Relaxed structures: Pt2Cu3

One point defect at a time was put into Pt2Cu3: Cu vacancy (next to 6 Cu and 6 Pt); Pt vacancy. The perfect cell has 40 atoms. Its lattice was held, and the atoms relaxed.

A neutral Cu vacancy (next to 6 Cu and 6 Pt) in Pt2Cu3 (P42/m), 40-atom cell, relaxed in r2SCAN:
{"group": "C2/m", "cell": {"a": 11.68, "b": 15.359, "c": 8.259, "beta": 135.0}, "sites": [["Cu", "2c", 0, 0, 0.5], ["Cu", "4g", 0, 0.1249, 0], ["Cu", "4g", 0, 0.3759, 0], ["Cu", "4h", 0, 0.2495, 0.5], ["Cu", "4i", 0.2043, 0.5, 0.3075], ["Cu", "4i", 0.2148, 0, 0.3214], ["Cu", "8j", 0.1046, 0.3745, 0.3965], ["Cu", "8j", 0.106, 0.1241, 0.3988], ["Cu", "8j", 0.2078, 0.2499, 0.3128], ["Pt", "4i", 0.0879, 0.5, 0.8854], ["Pt", "4i", 0.0905, 0, 0.899], ["Pt", "8j", 0.0895, 0.2494, 0.8951], ["Pt", "8j", 0.1909, 0.3761, 0.7778], ["Pt", "8j", 0.1955, 0.1245, 0.7862]]}

A neutral Cu vacancy (next to 6 Cu and 6 Pt) in Pt2Cu3 (P42/m), 40-atom cell, relaxed in PBEsol:
{"group": "C2/m", "cell": {"a": 11.624, "b": 15.279, "c": 8.219, "beta": 135.0}, "sites": [["Cu", "2c", 0, 0, 0.5], ["Cu", "4g", 0, 0.1249, 0], ["Cu", "4g", 0, 0.3758, 0], ["Cu", "4h", 0, 0.2492, 0.5], ["Cu", "4i", 0.2046, 0.5, 0.3074], ["Cu", "4i", 0.215, 0, 0.3219], ["Cu", "8j", 0.1049, 0.3743, 0.3963], ["Cu", "8j", 0.1057, 0.1241, 0.3987], ["Cu", "8j", 0.2078, 0.2499, 0.3127], ["Pt", "4i", 0.0882, 0.5, 0.8857], ["Pt", "4i", 0.0915, 0, 0.9003], ["Pt", "8j", 0.0905, 0.2493, 0.8963], ["Pt", "8j", 0.1902, 0.3762, 0.7777], ["Pt", "8j", 0.1957, 0.1244, 0.7876]]}

A neutral Pt vacancy in Pt2Cu3 (P42/m), 40-atom cell, relaxed in r2SCAN:
39
Lattice="-5.8402 5.8402 0 -5.8402 -5.8402 0 5.8402 0 7.6794" pbc="T T T"
Cu -5.779 -2.963 0
Cu -9.378 -1.792 0
Cu -3.488 -1.829 0
Pt -7.116 -0.626 0
Pt -1.218 -0.581 0
Pt -4.579 0.624 0
Cu -8.227 1.773 0
Cu -2.308 1.835 0
Cu -5.85 2.932 0
Cu -4.019 -3.535 1.894
Cu -7.669 -2.329 1.914
Cu -1.831 -2.326 1.905
Pt -5.214 -1.271 1.916
Cu -8.789 0.005 1.884
Cu -2.915 0.01 1.921
Pt -6.484 1.252 1.915
Pt -0.584 1.265 1.889
Cu -4.03 2.329 1.922
Pt -5.208 4.611 1.884
Cu -2.323 -4.018 3.847
Cu -3.515 -1.821 3.849
Pt -7.098 -0.626 3.846
Pt -1.258 -0.626 3.833
Pt 1.255 0.619 3.815
Cu -2.323 1.822 3.832
Cu -5.836 2.922 3.829
Cu -3.515 4.019 3.83
Pt -4.585 0.619 3.865
Cu 0.004 2.922 3.85
Pt -0.584 -4.575 5.79
Cu -1.829 -2.329 5.765
Pt 0.626 -1.271 5.764
Pt -5.208 -1.23 5.795
Cu -2.949 0.005 5.795
Cu 2.925 0.01 5.758
Pt -0.644 1.252 5.764
Cu -4.019 2.305 5.786
Cu 1.81 2.329 5.757
Cu -1.831 3.514 5.774

A neutral Pt vacancy in Pt2Cu3 (P42/m), 40-atom cell, relaxed in PBEsol:
39
Lattice="-5.8119 5.8119 0 -5.8119 -5.8119 0 5.8119 0 7.6393" pbc="T T T"
Cu -5.748 -2.951 0
Cu -9.334 -1.775 0
Cu -3.47 -1.817 0
Pt -7.07 -0.623 0
Pt -1.207 -0.571 0
Pt -4.561 0.613 0
Cu -8.187 1.762 0
Cu -2.298 1.829 0
Cu -5.824 2.917 0
Cu -4 -3.519 1.885
Cu -7.631 -2.317 1.905
Cu -1.822 -2.314 1.896
Pt -5.194 -1.261 1.907
Cu -8.748 0.004 1.871
Cu -2.901 0.011 1.911
Pt -6.446 1.24 1.904
Pt -0.577 1.254 1.88
Cu -4.011 2.318 1.91
Pt -5.192 4.592 1.876
Cu -2.311 -3.999 3.826
Cu -3.499 -1.813 3.83
Pt -7.061 -0.616 3.825
Pt -1.249 -0.616 3.815
Pt -4.566 0.609 3.843
Pt 1.246 0.609 3.796
Cu -2.311 1.813 3.813
Cu -5.808 2.908 3.808
Cu 0.003 2.908 3.831
Cu -3.499 3.999 3.809
Cu -1.819 -2.317 5.734
Pt 0.618 -1.261 5.732
Cu 2.911 0.011 5.729
Pt -0.634 1.24 5.735
Cu 1.801 2.318 5.729
Cu -1.822 3.498 5.743
Pt -0.577 -4.558 5.759
Pt -5.192 -1.22 5.764
Cu -2.936 0.004 5.768
Cu -4 2.293 5.755
